Relaxed structures: Ga2B5N6As

One point defect at a time was put into Ga2B5N6As: B vacancy (site 3 of 5); N vacancy (site 4 of 6); N vacancy (site 5 of 6). The perfect cell has 42 atoms. Its lattice was held, and the atoms relaxed.

A neutral B vacancy (site 3 of 5) in Ga2B5N6As (Cm), 42-atom cell, relaxed in r2SCAN:
41
Lattice="-4.7356 4.2716 0.0391 4.7356 4.2716 -0.0391 0.9314 0 -8.6894" pbc="T T T"
B 3.631 2.899 -8.088
B 3.631 5.645 -8.088
N 0.451 1.414 -7.963
N 0.451 7.129 -7.963
B -1.012 4.272 -7.912
N 0.533 4.272 -7.95
As 2.991 4.272 -6.761
As -1.738 2.867 -6.657
As -1.738 5.677 -6.657
B 1.061 1.44 -6.456
B 1.061 7.104 -6.456
B 1.084 4.272 -6.437
N 0.95 2.842 -5.583
N 0.95 5.702 -5.583
N -3.79 4.272 -5.546
Ga 3.983 4.272 -4.748
Ga -0.698 2.854 -4.633
Ga -0.698 5.69 -4.633
Ga -3.066 4.272 -3.618
N -1.219 4.272 -3.561
N -1.08 1.399 -3.54
Ga 1.767 2.886 -3.491
Ga 1.767 5.657 -3.491
N -1.08 7.144 -3.54
N 0.996 4.272 -2.614
N 1.218 1.411 -2.49
N 1.218 7.132 -2.49
B -0.358 1.353 -2.185
B -0.438 4.272 -2.241
B -0.358 7.19 -2.185
N 4.139 4.272 -1.461
N -0.85 2.828 -1.401
N -0.85 5.716 -1.401
B -2.602 2.879 -1.183
B -2.602 5.664 -1.183
N -2.9 4.272 -0.382
N 1.659 2.577 -0.345
N 1.659 5.966 -0.345
B 0.044 2.798 -0.124
B -4.701 4.272 -0.086
B 0.044 5.746 -0.124

A neutral B vacancy (site 3 of 5) in Ga2B5N6As (Cm), 42-atom cell, relaxed in PBEsol:
41
Lattice="-4.7093 4.255 0.0366 4.7093 4.255 -0.0366 0.9216 0 -8.6936" pbc="T T T"
B 3.619 2.896 -8.102
B 3.619 5.614 -8.102
N 0.459 1.41 -7.973
N 0.538 4.255 -7.964
N 0.459 7.1 -7.973
B -1.006 4.255 -7.919
As 2.976 4.255 -6.767
As -1.723 2.848 -6.666
As -1.723 5.662 -6.666
B 1.044 1.434 -6.467
B 1.044 7.076 -6.467
B 1.065 4.255 -6.442
N 0.942 2.834 -5.604
N -3.769 4.255 -5.576
N 0.942 5.676 -5.604
Ga 3.952 4.255 -4.746
Ga -0.701 2.845 -4.633
Ga -0.701 5.665 -4.633
Ga -3.068 4.255 -3.629
N -1.074 1.394 -3.53
Ga 1.745 2.875 -3.501
N -1.221 4.255 -3.548
Ga 1.745 5.635 -3.501
N -1.074 7.116 -3.53
N 0.985 4.255 -2.597
N 1.203 1.407 -2.481
N 1.203 7.103 -2.481
B -0.362 1.352 -2.173
B -0.453 4.255 -2.224
B -0.362 7.157 -2.173
N -0.86 2.819 -1.397
N 4.114 4.255 -1.449
N -0.86 5.69 -1.397
B -2.577 2.864 -1.184
B -2.577 5.646 -1.184
N -2.898 4.255 -0.379
N 1.648 2.575 -0.349
N 1.648 5.935 -0.349
B 0.051 2.792 -0.116
B -4.635 4.255 -0.084
B 0.051 5.718 -0.116

A neutral N vacancy (site 4 of 6) in Ga2B5N6As (Cm), 42-atom cell, relaxed in r2SCAN:
41
Lattice="-4.7356 4.2716 0.0391 4.7356 4.2716 -0.0391 0.9314 0 -8.6894" pbc="T T T"
N 0.461 1.465 -7.86
B 3.649 2.791 -7.891
N 0.748 4.274 -7.875
B 3.649 5.758 -7.891
N 0.461 7.084 -7.86
As -1.718 3.084 -6.84
As -1.718 5.465 -6.84
As 3.094 4.274 -6.676
B 1.119 1.43 -6.39
B 1.152 4.274 -6.394
B 1.119 7.119 -6.39
N 1.013 2.84 -5.521
N 1.013 5.708 -5.521
N -3.764 4.274 -5.449
Ga -0.752 2.851 -4.754
Ga -0.752 5.698 -4.754
Ga 4.024 4.274 -4.64
Ga 1.727 2.84 -3.593
N -1.074 4.274 -3.557
Ga 1.727 5.708 -3.593
N -1.102 1.463 -3.523
Ga -2.972 4.274 -3.517
N -1.102 7.086 -3.523
N 1.199 4.274 -2.462
N 1.192 1.427 -2.444
N 1.192 7.122 -2.444
B -0.382 1.457 -2.163
B -0.377 4.274 -2.186
B -0.382 7.092 -2.163
N -0.801 2.85 -1.361
N 3.842 4.274 -1.415
N -0.801 5.699 -1.361
B 2.162 4.274 -1.206
B -2.567 2.795 -1.109
B -2.567 5.754 -1.109
N 1.817 2.885 -0.426
N 1.817 5.664 -0.426
B -3.119 4.274 -0.345
B 4.661 4.274 -0.063
B 0.002 2.903 -0.013
B 0.002 5.645 -0.013

A neutral N vacancy (site 4 of 6) in Ga2B5N6As (Cm), 42-atom cell, relaxed in PBEsol:
41
Lattice="-4.7093 4.255 0.0366 4.7093 4.255 -0.0366 0.9216 0 -8.6936" pbc="T T T"
N 0.461 1.449 -7.872
B 3.627 2.789 -7.903
N 0.743 4.258 -7.879
B 3.627 5.726 -7.903
N 0.461 7.066 -7.872
As -1.707 3.069 -6.878
As -1.707 5.447 -6.878
As 3.072 4.258 -6.675
B 1.105 1.421 -6.396
B 1.127 4.258 -6.393
B 1.105 7.095 -6.396
N 1.007 2.827 -5.54
N -3.737 4.258 -5.475
N 1.007 5.688 -5.54
Ga -0.764 2.835 -4.767
Ga -0.764 5.68 -4.767
Ga 4.001 4.258 -4.635
Ga 1.705 2.826 -3.599
N -1.068 4.258 -3.56
Ga 1.705 5.69 -3.599
N -1.095 1.458 -3.512
Ga -2.963 4.258 -3.525
N -1.095 7.057 -3.512
N 1.182 4.258 -2.457
N 1.187 1.417 -2.425
N 1.187 7.099 -2.425
B -0.383 4.258 -2.181
B -0.382 1.443 -2.149
B -0.382 7.072 -2.149
N -0.808 2.836 -1.357
N 3.815 4.258 -1.407
N -0.808 5.679 -1.357
B 2.146 4.258 -1.206
B -2.531 2.786 -1.11
B -2.531 5.729 -1.11
N 1.788 2.876 -0.425
N 1.788 5.64 -0.425
B -3.084 4.258 -0.308
B 0.028 2.887 -0.014
B 4.635 4.258 -0.043
B 0.028 5.628 -0.014

A neutral N vacancy (site 5 of 6) in Ga2B5N6As (Cm), 42-atom cell, relaxed in r2SCAN (doubtful: the result may have an error that comes from the set-up or the analysis):
41
Lattice="-4.7356 4.2716 0.0391 4.7356 4.2716 -0.0391 0.9314 0 -8.6894" pbc="T T T"
N 0.498 1.445 -7.973
N 0.487 4.272 -7.958
N 0.498 7.098 -7.973
B 3.657 2.822 -7.909
B -1.103 4.272 -7.878
B 3.657 5.721 -7.909
As 2.998 4.272 -6.752
As -1.701 2.86 -6.631
As -1.701 5.683 -6.631
B 1.086 1.402 -6.449
B 1.089 4.272 -6.414
B 1.086 7.141 -6.449
N -3.886 4.272 -5.642
N 0.922 2.852 -5.541
N 0.922 5.691 -5.541
Ga 3.969 4.272 -4.738
Ga -0.808 3.091 -4.497
Ga -0.808 5.452 -4.497
Ga 1.717 2.814 -3.684
Ga -2.986 4.272 -3.718
Ga 1.717 5.729 -3.684
N -1.101 1.475 -3.557
N -1.101 7.068 -3.557
N 1.168 1.411 -2.492
N 1.299 4.272 -2.474
N 1.168 7.132 -2.492
B -0.387 1.436 -2.231
B -0.212 4.272 -2.183
B -0.387 7.107 -2.231
N -0.812 2.884 -1.456
N -0.812 5.659 -1.456
N 3.882 4.272 -1.447
B -2.653 2.87 -1.223
B 2.205 4.272 -1.238
B -2.653 5.673 -1.223
N 1.775 2.824 -0.446
N -2.996 4.272 -0.415
N 1.775 5.719 -0.446
B 0.005 2.86 -0.094
B 4.733 4.272 -0.137
B 0.005 5.683 -0.094

A neutral N vacancy (site 5 of 6) in Ga2B5N6As (Cm), 42-atom cell, relaxed in PBEsol (doubtful: the result may have an error that comes from the set-up or the analysis):
41
Lattice="-4.7093 4.255 0.0366 4.7093 4.255 -0.0366 0.9216 0 -8.6936" pbc="T T T"
N 0.502 1.442 -7.989
N 0.49 4.255 -7.97
N 0.502 7.068 -7.989
B 3.644 2.811 -7.923
B -1.09 4.255 -7.896
B 3.644 5.699 -7.923
As 2.978 4.255 -6.75
As -1.692 2.85 -6.63
As -1.692 5.66 -6.63
B 1.063 1.4 -6.461
B 1.063 7.11 -6.461
B 1.063 4.255 -6.425
N -3.873 4.255 -5.679
N 0.908 2.837 -5.57
N 0.908 5.673 -5.57
Ga 3.945 4.255 -4.73
Ga -0.809 3.079 -4.487
Ga -0.809 5.431 -4.487
Ga 1.695 2.803 -3.694
Ga -2.976 4.255 -3.719
Ga 1.695 5.707 -3.694
N -1.095 1.467 -3.546
N -1.095 7.043 -3.546
N 1.159 1.408 -2.478
N 1.277 4.255 -2.465
N 1.159 7.102 -2.478
B -0.387 1.423 -2.215
B -0.234 4.255 -2.176
B -0.387 7.087 -2.215
N -0.829 2.873 -1.452
N -0.829 5.637 -1.452
N 3.859 4.255 -1.441
B -2.613 2.857 -1.224
B 2.19 4.255 -1.23
B -2.613 5.653 -1.224
N 1.757 2.818 -0.444
N -2.981 4.255 -0.414
N 1.757 5.691 -0.444
B 0.024 2.849 -0.094
B -4.688 4.255 -0.061
B 0.024 5.661 -0.094
